Orthorhombic HgMgSeTe from first principles

HgMgSeTe was modelled from HgZnSeTe (Pmn21; itself made from HgTe by substitution) by replacing Zn by Mg.

Method
The geometry is from r2SCAN (VASP, 450 eV cutoff) under symmetry constraints. Single-point runs followed with the hybrid HSE06 (VASP). Values from PBEsol (VASP) follow a separate relaxation.

Computing times, on virtual CPUs of a shared Intel Xeon server
Method | k-points | One run
r2SCAN (VASP) | 9×5×7 | not given
r2SCAN (GPAW) | 9×5×7 | 7.2 min on 6 CPUs
PBEsol (VASP) | 9×5×7 | not given
MGGAC (VASP) | 9×5×7 | not given
HSE06 (VASP) | 5×3×4 | not given
One run is the wall time to compute the 8-atom cell from scratch, at fixed geometry with those k-points, plus any analysis of its bands, orbitals and charges, which differs between methods.

Spin-orbit coupling is left out of the properties listed below, though the crystal holds Hg and Te.

Structure
The crystal is orthorhombic (Pmn21). Its primitive cell in JSON:
{"lattice_angstrom": [[4.4467, 0.0, 0.0], [0.0, 8.857, 0.0], [0.0, 0.0, 6.2476]], "species": ["Mg", "Mg", "Se", "Se", "Te", "Te", "Hg", "Hg"], "fractional": [[0.0, 0.6034, 0.025], [0.5, 0.3966, 0.525], [0.0, 0.3921, 0.7405], [0.5, 0.6079, 0.2405], [0.0, 0.859, 0.7562], [0.5, 0.141, 0.2562], [0.0, 0.1335, 0.9783], [0.5, 0.8665, 0.4783]]}

Stability
At 0 K, the machine-learned potential SevenNet-l3i5 finds no imaginary vibration in a supercell of 64 atoms.

Properties
Property | r2SCAN | HSE06 | PBEsol
Band gap (eV) | 0.71 | 1.04 | 0.30
Formation energy (eV/atom) | −0.761 | n/a | −0.616
Volume per atom (Å³) | 30.76 | n/a | 30.30
Harmonic-mean electron mass (m_e) | 0.112 | n/a | 0.067
Harmonic-mean hole mass (m_e) | 0.43 | n/a | 0.40

In r2SCAN the gap is indirect; the valence edge is mainly Te p; the conduction edge is mainly Hg s and Te s. MGGAC in the program VASP disagrees on the band gap, giving 1.48 eV.